Relaxed structures: Hg3ZnTe4

The amount of As in Hg3ZnTe4 was varied, by putting it in place of one Te atom (next to 3 Hg and 1 Zn) in cells of 32, 16 and 8 atoms. In each cell the atoms and the lattice relaxed.

Hg3ZnTe4 (Amm2), relaxed in LDA (VASP):
{"group": "Amm2", "cell": {"a": 4.481, "b": 8.974, "c": 12.694}, "sites": [["Hg", "2a", 0, 0, 0.5021], ["Hg", "4e", 0.5, 0.2464, 0.7501], ["Te", "2b", 0.5, 0, 0.3746], ["Te", "2b", 0.5, 0, 0.8853], ["Te", "4d", 0, 0.2388, 0.1193], ["Zn", "2a", 0, 0, 0.999]]}

Hg3ZnTe4 (Amm2), relaxed in BEEF-vdW (VASP):
{"group": "Amm2", "cell": {"a": 4.667, "b": 9.357, "c": 13.256}, "sites": [["Hg", "2a", 0, 0, 0.5022], ["Hg", "4e", 0.5, 0.247, 0.7502], ["Te", "2b", 0.5, 0, 0.3749], ["Te", "2b", 0.5, 0, 0.8855], ["Te", "4d", 0, 0.2383, 0.1189], ["Zn", "2a", 0, 0, 0.9993]]}

Hg3ZnTe4 (Amm2), relaxed in r2SCAN+D3(BJ)-ATM (our DFT code):
{"group": "Amm2", "cell": {"a": 4.536, "b": 9.094, "c": 12.876}, "sites": [["Hg", "2a", 0, 0, 0.5021], ["Hg", "4e", 0.5, 0.2462, 0.7502], ["Te", "2b", 0.5, 0, 0.3745], ["Te", "2b", 0.5, 0, 0.8854], ["Te", "4d", 0, 0.2389, 0.1192], ["Zn", "2a", 0, 0, 0.9992]]}

As substituting for Te (next to 3 Hg and 1 Zn) in Hg3ZnTe4 (Amm2), 6.25% As, relaxed in r2SCAN (our DFT code):
32
Lattice="0 9.0602 0.0182 9.0501 -4.543 -6.462 -9.0501 -4.543 -6.462" pbc="T T T"
Te 0 -6.907 -11.377
Te 0 -2.198 -11.367
Hg -2.27 -2.371 -9.67
Hg 2.27 -2.371 -9.67
Hg -2.289 2.224 -9.675
Hg 2.289 2.224 -9.675
Te -6.793 -4.518 -7.962
Te 6.793 -4.518 -7.962
Te -2.212 -0.06 -8.043
Te 2.212 -0.06 -8.043
Te -2.257 -4.596 -7.918
Te 2.257 -4.596 -7.918
Zn -4.54 -4.547 -6.468
Zn 4.54 -4.547 -6.468
Hg -4.506 0.032 -6.429
Hg 4.506 0.032 -6.429
Zn 0 4.443 -6.368
Hg 0 0.273 -6.266
Te 0 -2.322 -4.973
Te -4.5 -2.368 -4.915
Te 4.5 -2.368 -4.915
Te -4.497 2.36 -4.867
As 0 2.447 -4.937
Te 4.497 2.36 -4.867
Hg -2.013 2.211 -3.367
Hg 2.013 2.211 -3.367
Hg -2.2 -2.246 -3.207
Hg 2.2 -2.246 -3.207
Te -2.285 4.479 -1.631
Te 2.285 4.479 -1.631
Zn 0 0.01 -0.019
Hg 0 4.549 -0.015

As substituting for Te (next to 3 Hg and 1 Zn) in Hg3ZnTe4 (Amm2), 6.25% As, relaxed in PBEsol (our DFT code):
32
Lattice="0 8.9756 0.0114 8.9829 -4.4958 -6.3976 -8.9829 -4.4958 -6.3976" pbc="T T T"
Te 0 -6.836 -11.258
Te 0 -2.17 -11.256
Hg -2.252 -2.327 -9.579
Hg 2.252 -2.327 -9.579
Hg -2.267 2.225 -9.581
Hg 2.267 2.225 -9.581
Te -2.196 -0.044 -7.963
Te 2.196 -0.044 -7.963
Te -6.743 -4.461 -7.89
Te 6.743 -4.461 -7.89
Te -2.239 -4.535 -7.841
Te 2.239 -4.535 -7.841
Zn -4.509 -4.503 -6.41
Zn 4.509 -4.503 -6.41
Hg -4.476 0.021 -6.371
Hg 4.476 0.021 -6.371
Zn 0 4.389 -6.312
Hg 0 0.23 -6.211
Te -4.469 -2.345 -4.86
Te 0 -2.309 -4.913
Te 4.469 -2.345 -4.86
As 0 2.404 -4.889
Te -4.465 2.337 -4.824
Te 4.465 2.337 -4.824
Hg -2.021 2.204 -3.338
Hg 2.021 2.204 -3.338
Hg -2.194 -2.217 -3.177
Hg 2.194 -2.217 -3.177
Te -2.265 4.441 -1.618
Te 2.265 4.441 -1.618
Zn 0 0.007 -0.025
Hg 0 4.498 -0.012

As substituting for Te (next to 3 Hg and 1 Zn) in Hg3ZnTe4 (Amm2), 6.25% As, relaxed in BEEF-vdW (VASP):
32
Lattice="0 9.2914 0.018 9.2535 -4.6584 -6.628 -9.2535 -4.6584 -6.628" pbc="T T T"
Te 0 -7.068 -11.681
Te 0 -2.235 -11.66
Hg -2.319 -2.456 -9.91
Hg 2.319 -2.456 -9.91
Hg -2.346 2.264 -9.935
Hg 2.346 2.264 -9.935
Te -2.265 -0.068 -8.259
Te 2.265 -0.068 -8.259
Te -6.945 -4.648 -8.151
Te 6.945 -4.648 -8.151
Te -2.306 -4.728 -8.113
Te 2.306 -4.728 -8.113
Hg -4.609 0.054 -6.598
Hg 4.609 0.054 -6.598
Zn -4.635 4.634 -6.607
Zn 4.635 4.634 -6.607
Hg 0 0.318 -6.455
Zn 0 4.568 -6.513
Te -4.596 -2.421 -5.056
Te 0 -2.366 -5.118
Te 4.596 -2.421 -5.056
As 0 2.52 -5.051
Te -4.598 2.432 -4.992
Te 4.598 2.432 -4.992
Hg -2.063 2.237 -3.434
Hg 2.063 2.237 -3.434
Hg -2.24 -2.313 -3.295
Hg 2.24 -2.313 -3.295
Te -2.335 4.592 -1.68
Te 2.335 4.592 -1.68
Zn 0 0.031 -0.009
Hg 0 4.694 -0.021

As substituting for Te (next to 3 Hg and 1 Zn) in Hg3ZnTe4 (Amm2), 6.25% As, relaxed in r2SCAN+D3(BJ)-ATM (our DFT code):
32
Lattice="0 9.0179 0.0179 9.005 -4.5216 -6.4301 -9.005 -4.5216 -6.4301" pbc="T T T"
Te 0 -6.873 -11.321
Te 0 -2.185 -11.315
Hg -2.257 -2.366 -9.623
Hg 2.257 -2.366 -9.623
Hg -2.277 2.213 -9.627
Hg 2.277 2.213 -9.627
Te -2.196 -0.064 -8.004
Te 2.196 -0.064 -8.004
Te -2.245 -4.577 -7.878
Te 2.245 -4.577 -7.878
Te -6.758 -4.495 -7.922
Te 6.758 -4.495 -7.922
Zn -4.517 -4.523 -6.438
Zn 4.517 -4.523 -6.438
Hg -4.479 0.035 -6.395
Hg 4.479 0.035 -6.395
Zn 0 4.425 -6.34
Hg 0 0.269 -6.229
Te -4.476 -2.356 -4.891
Te 4.476 -2.356 -4.891
Te 0 -2.31 -4.949
As 0 2.441 -4.914
Te -4.474 2.353 -4.841
Te 4.474 2.353 -4.841
Hg -2.005 2.195 -3.35
Hg 2.005 2.195 -3.35
Hg -2.189 -2.235 -3.189
Hg 2.189 -2.235 -3.189
Te -2.277 4.455 -1.624
Te 2.277 4.455 -1.624
Zn 0 0.014 -0.021
Hg 0 4.529 -0.018

As substituting for Te (next to 3 Hg and 1 Zn) in Hg3ZnTe4 (Amm2), 6.25% As, relaxed in HSE06 (our DFT code):
32
Lattice="0 9.0553 0.0118 9.0663 -4.5359 -6.4634 -9.0663 -4.5359 -6.4634" pbc="T T T"
Te 0 -6.892 -11.366
Te 0 -2.197 -11.361
Hg -2.275 -2.335 -9.675
Hg 2.275 -2.335 -9.675
Hg -2.288 2.244 -9.678
Hg 2.288 2.244 -9.678
Te -6.807 -4.502 -7.984
Te 6.807 -4.502 -7.984
Te -2.225 -0.038 -8.042
Te 2.225 -0.038 -8.042
Te -2.261 -4.569 -7.938
Te 2.261 -4.569 -7.938
Zn -4.552 -4.545 -6.477
Zn 4.552 -4.545 -6.477
Hg -4.524 0.017 -6.437
Hg 4.524 0.017 -6.437
Zn 0 4.415 -6.375
Hg 0 0.221 -6.277
Te -4.514 -2.359 -4.904
Te 4.514 -2.359 -4.904
Te 0 -2.332 -4.948
Te -4.511 2.348 -4.873
Te 4.511 2.348 -4.873
As 0 2.406 -4.936
Hg -2.035 2.234 -3.38
Hg 2.035 2.234 -3.38
Hg -2.217 -2.241 -3.209
Hg 2.217 -2.241 -3.209
Te -2.28 4.485 -1.629
Te 2.28 4.485 -1.629
Zn 0 0.004 -0.027
Hg 0 4.537 -0.006

As substituting for Te (next to 3 Hg and 1 Zn) in Hg3ZnTe4 (Amm2), 12.5% As, relaxed in r2SCAN (our DFT code):
16
Lattice="-9.0207 0 0 0 -9.0014 -0.0407 -4.5104 4.5295 6.4156" pbc="T T T"
Zn -4.51 -0.054 0.031
Zn -9.021 -0.031 0.009
Hg -4.51 -4.254 0.199
Te -9.021 -6.829 1.485
Te -4.51 -6.822 1.482
As -4.51 -2.047 1.479
Te -9.021 -2.159 1.598
Hg -6.529 -2.31 3.04
Hg -2.491 -2.31 3.04
Hg -11.284 2.248 3.239
Hg -6.757 2.248 3.239
Te -11.212 -0.068 4.811
Te -6.829 -0.068 4.811
Te -11.277 -4.483 4.904
Te -6.764 -4.483 4.904
Hg -4.51 0.121 6.353

As substituting for Te (next to 3 Hg and 1 Zn) in Hg3ZnTe4 (Amm2), 12.5% As, relaxed in PBEsol (our DFT code):
16
Lattice="-8.9432 0 0 0 -8.9275 -0.0313 -4.4716 4.486 6.3512" pbc="T T T"
Zn -4.472 -0.066 0.033
Hg -4.472 -4.24 0.187
Te -8.943 -6.778 1.488
Te -4.472 -6.769 1.472
As -4.472 -2.045 1.474
Te -8.943 -2.143 1.579
Hg -6.495 -2.283 3.02
Hg -2.449 -2.283 3.02
Hg -11.194 2.236 3.207
Hg -6.692 2.236 3.207
Te -11.119 -0.066 4.765
Te -6.767 -0.066 4.765
Te -11.178 -4.442 4.858
Te -6.708 -4.442 4.858
Hg -4.472 0.089 6.307
Zn -4.472 4.457 6.35

As substituting for Te (next to 3 Hg and 1 Zn) in Hg3ZnTe4 (Amm2), 12.5% As, relaxed in BEEF-vdW (VASP):
16
Lattice="-9.2361 0 0 0 -9.2293 -0.0355 -4.6181 4.6398 6.5714" pbc="T T T"
Zn -9.236 -0.025 0.012
Zn -4.618 -0.038 0.024
Hg -4.618 -4.36 0.217
Te -9.236 -6.993 1.508
Te -4.618 -7 1.523
As -4.618 -2.085 1.516
Te -9.236 -2.196 1.64
Hg -6.683 -2.387 3.127
Hg -2.553 -2.387 3.127
Hg -11.543 2.286 3.311
Hg -6.929 2.286 3.311
Te -11.477 -0.077 4.933
Te -6.995 -0.077 4.933
Te -11.549 -4.612 5.034
Te -6.923 -4.612 5.034
Hg -4.618 0.152 6.5

As substituting for Te (next to 3 Hg and 1 Zn) in Hg3ZnTe4 (Amm2), 12.5% As, relaxed in r2SCAN+D3(BJ)-ATM (our DFT code):
16
Lattice="-8.9757 0 0 0 -8.9578 -0.0424 -4.4879 4.5089 6.3855" pbc="T T T"
Zn -8.976 -0.029 0.01
Zn -4.488 -0.045 0.024
Hg -4.488 -4.233 0.205
Te -8.976 -6.792 1.474
Te -4.488 -6.788 1.475
As -4.488 -2.026 1.467
Te -8.976 -2.146 1.594
Hg -6.495 -2.304 3.025
Hg -2.481 -2.304 3.025
Hg -11.226 2.235 3.225
Hg -6.726 2.235 3.225
Te -11.152 -0.074 4.789
Te -6.799 -0.074 4.789
Te -11.222 -4.462 4.878
Te -6.729 -4.462 4.878
Hg -4.488 0.128 6.32

As substituting for Te (next to 3 Hg and 1 Zn) in Hg3ZnTe4 (Amm2), 12.5% As, relaxed in HSE06 (our DFT code):
16
Lattice="-9.0099 0 0 0 -9.0104 -0.0352 -4.505 4.5301 6.4303" pbc="T T T"
Zn -4.505 -0.083 0.045
Hg -4.505 -4.28 0.18
Te -9.01 -6.84 1.51
Te -4.505 -6.826 1.489
As -4.505 -2.09 1.499
Te -9.01 -2.175 1.592
Hg -6.542 -2.289 3.066
Hg -2.468 -2.289 3.066
Hg -6.739 2.264 3.242
Hg -2.271 2.264 3.242
Te -11.211 -0.052 4.818
Te -6.809 -0.052 4.818
Te -11.26 -4.483 4.905
Te -6.76 -4.483 4.905
Hg -4.505 0.085 6.394
Zn -4.505 4.498 6.425

As substituting for Te (next to 3 Hg and 1 Zn) in Hg3ZnTe4 (Amm2), 25% As, relaxed in r2SCAN (our DFT code):
8
Lattice="4.4142 0 0 0 4.56 6.3493 0 -4.4511 6.2735" pbc="T T T"
Hg 2.207 2.215 3.227
Te 2.207 -0.108 4.762
Zn 0 4.478 6.407
Hg 0 0.377 6.483
Te 0 -2.256 7.737
As 0 2.509 7.876
Hg 2.207 2.227 9.239
Te 2.207 0.06 11.148

As substituting for Te (next to 3 Hg and 1 Zn) in Hg3ZnTe4 (Amm2), 25% As, relaxed in PBEsol (our DFT code):
8
Lattice="4.3759 0 0 0 4.5114 6.2948 0 -4.413 6.2263" pbc="T T T"
Hg 2.188 2.199 3.195
Te 2.188 -0.105 4.722
Zn 0 4.424 6.344
Hg 0 0.343 6.433
Te 0 -2.241 7.675
As 0 2.473 7.812
Hg 2.188 2.214 9.18
Te 2.188 0.061 11.052

As substituting for Te (next to 3 Hg and 1 Zn) in Hg3ZnTe4 (Amm2), 25% As, relaxed in LDA (VASP):
8
Lattice="4.3403 0 0 0 4.4683 6.24 0 -4.3795 6.1783" pbc="T T T"
Hg 2.17 2.188 3.168
Te 2.17 -0.103 4.68
Zn 0 4.377 6.286
Hg 0 0.319 6.382
Te 0 -2.234 7.614
As 0 2.448 7.742
Hg 2.17 2.193 9.107
Te 2.17 0.059 10.965

As substituting for Te (next to 3 Hg and 1 Zn) in Hg3ZnTe4 (Amm2), 25% As, relaxed in BEEF-vdW (VASP):
8
Lattice="4.5244 0 0 0 4.6836 6.501 0 -4.5692 6.4216" pbc="T T T"
Hg 2.262 2.265 3.268
Te 2.262 -0.102 4.87
Hg 0 0.435 6.613
Zn 0 4.597 6.571
Te 0 -2.308 7.891
As 0 2.591 8.086
Hg 2.262 2.257 9.5
Te 2.262 0.032 11.43

As substituting for Te (next to 3 Hg and 1 Zn) in Hg3ZnTe4 (Amm2), 25% As, relaxed in r2SCAN+D3(BJ)-ATM (our DFT code):
8
Lattice="4.3919 0 0 0 4.5441 6.3164 0 -4.4288 6.2361" pbc="T T T"
Hg 2.196 2.194 3.207
Te 2.196 -0.118 4.738
Hg 0 0.398 6.446
Zn 0 4.473 6.373
Te 0 -2.233 7.685
As 0 2.516 7.84
Hg 2.196 2.205 9.193
Te 2.196 0.056 11.085

As substituting for Te (next to 3 Hg and 1 Zn) in Hg3ZnTe4 (Amm2), 25% As, relaxed in HSE06 (our DFT code):
8
Lattice="4.422 0 0 0 4.5359 6.3486 0 -4.4757 6.3074" pbc="T T T"
Hg 2.211 2.24 3.216
Te 2.211 -0.084 4.762
Zn 0 4.431 6.405
Hg 0 0.281 6.495
Te 0 -2.293 7.784
As 0 2.438 7.881
Hg 2.211 2.225 9.28
Te 2.211 0.043 11.171
